Relaxed structures: UPdSb

In UPdSb, every Pd atom was replaced by Ni, Cu or Pt. Each began in the structure of UPdSb, and the atoms and the lattice relaxed within its symmetry.

UPdSb (P63/mmc), spin-polarized, relaxed in PBEsol (doubtful: this method may have relaxed the cell to another structure than the given one):
{"group": "P6_3/mmc", "cell": {"a": 4.938, "c": 5.651}, "sites": [["Pd", "2d", "1/3", "2/3", 0.75], ["Sb", "2c", "1/3", "2/3", 0.25], ["U", "2a", 0, 0, 0]]}

UPdSb (P63/mmc), spin-polarized, relaxed in LDA (doubtful: this method may have relaxed the cell to another structure than the given one):
{"group": "P6_3/mmc", "cell": {"a": 4.895, "c": 5.599}, "sites": [["Pd", "2d", "1/3", "2/3", 0.75], ["Sb", "2c", "1/3", "2/3", 0.25], ["U", "2a", 0, 0, 0]]}

UPdSb (P63/mmc), spin-polarized, relaxed in r2SCAN (doubtful: this method may have relaxed the cell to another structure than the given one):
{"group": "P6_3/mmc", "cell": {"a": 4.991, "c": 5.862}, "sites": [["Pd", "2d", "1/3", "2/3", 0.75], ["Sb", "2c", "1/3", "2/3", 0.25], ["U", "2a", 0, 0, 0]]}

UNiSb (P63/mmc), spin-polarized, unstable to distortion according to a learned potential, relaxed in LDA (doubtful: this method may have relaxed the cell to another structure than the given one):
{"group": "P6_3/mmc", "cell": {"a": 4.734, "c": 5.449}, "sites": [["Ni", "2d", "1/3", "2/3", 0.75], ["Sb", "2c", "1/3", "2/3", 0.25], ["U", "2a", 0, 0, 0]]}

UNiSb (P63/mmc), spin-polarized, unstable to distortion according to a learned potential, relaxed in r2SCAN (doubtful):
{"group": "P6_3/mmc", "cell": {"a": 4.82, "c": 5.749}, "sites": [["Ni", "2d", "1/3", "2/3", 0.75], ["Sb", "2c", "1/3", "2/3", 0.25], ["U", "2a", 0, 0, 0]]}

UCuSb (P63/mmc), spin-polarized, relaxed in LDA (doubtful: this method may have relaxed the cell to another structure than the given one):
{"group": "P6_3/mmc", "cell": {"a": 4.825, "c": 5.539}, "sites": [["Cu", "2d", "1/3", "2/3", 0.75], ["Sb", "2c", "1/3", "2/3", 0.25], ["U", "2a", 0, 0, 0]]}

UCuSb (P63/mmc), spin-polarized, relaxed in r2SCAN (doubtful):
{"group": "P6_3/mmc", "cell": {"a": 4.983, "c": 5.696}, "sites": [["Cu", "2d", "1/3", "2/3", 0.75], ["Sb", "2c", "1/3", "2/3", 0.25], ["U", "2a", 0, 0, 0]]}

UPtSb (P63/mmc), spin-polarized, relaxed in LDA (doubtful: this method may have relaxed the cell to another structure than the given one):
{"group": "P6_3/mmc", "cell": {"a": 4.905, "c": 5.584}, "sites": [["Pt", "2d", "1/3", "2/3", 0.75], ["Sb", "2c", "1/3", "2/3", 0.25], ["U", "2a", 0, 0, 0]]}

UPtSb (P63/mmc), spin-polarized, relaxed in r2SCAN (doubtful):
{"group": "P6_3/mmc", "cell": {"a": 5.01, "c": 5.773}, "sites": [["Pt", "2d", "1/3", "2/3", 0.75], ["Sb", "2c", "1/3", "2/3", 0.25], ["U", "2a", 0, 0, 0]]}
